Relaxed structures: Ag2CoSn

Films of Ag2CoSn with (110) faces were cut to different thicknesses. Each has the bulk's composition, and bare surfaces. The in-plane lattice was held at the bulk's, and all atoms relaxed.

The (110) surface of Ag2CoSn (F-43m), 4.5 Å film, spin-polarized, relaxed in PBEsol (VASP):
8
Lattice="4.4929 0 0 0 6.3539 0 0 0 15.2465" pbc="T T F"
Ag 2.246 0.17 6.325
Sn 2.246 2.98 6.435
Ag 0 4.719 6.421
Co 0 1.662 7.008
Co 2.246 4.839 8.239
Ag 2.246 1.542 8.825
Sn 0 6.157 8.812
Ag 0 3.347 8.921

The (110) surface of Ag2CoSn (F-43m), 6.7 Å film, spin-polarized, relaxed in PBEsol (VASP):
12
Lattice="4.4929 0 0 0 6.3539 0 0 0 17.4929" pbc="T T F"
Sn 2.246 3.049 6.341
Ag 0 4.724 6.325
Ag 2.246 0.04 6.512
Co 0 1.654 6.808
Ag 2.246 1.695 8.746
Ag 0 3.339 8.746
Co 2.246 4.736 8.746
Sn 0 6.241 8.746
Co 0 1.654 10.685
Ag 2.246 0.04 10.981
Sn 2.246 3.049 11.152
Ag 0 4.724 11.168

The (110) surface of Ag2CoSn (F-43m), 9.0 Å film, spin-polarized, relaxed in PBEsol (VASP):
16
Lattice="4.4929 0 0 0 6.3539 0 0 0 19.7394" pbc="T T F"
Sn 2.246 2.998 6.218
Ag 2.246 0.025 6.447
Ag 0 4.605 6.49
Co 0 1.723 6.796
Ag 2.246 1.73 8.649
Co 2.246 4.745 8.601
Sn 0 6.335 8.699
Ag 0 3.254 8.937
Ag 2.246 0.077 10.802
Sn 2.246 3.159 11.041
Co 0 1.568 11.139
Ag 0 4.907 11.091
Co 2.246 4.9 12.943
Ag 2.246 1.428 13.249
Ag 0 3.202 13.293
Sn 0 6.175 13.522
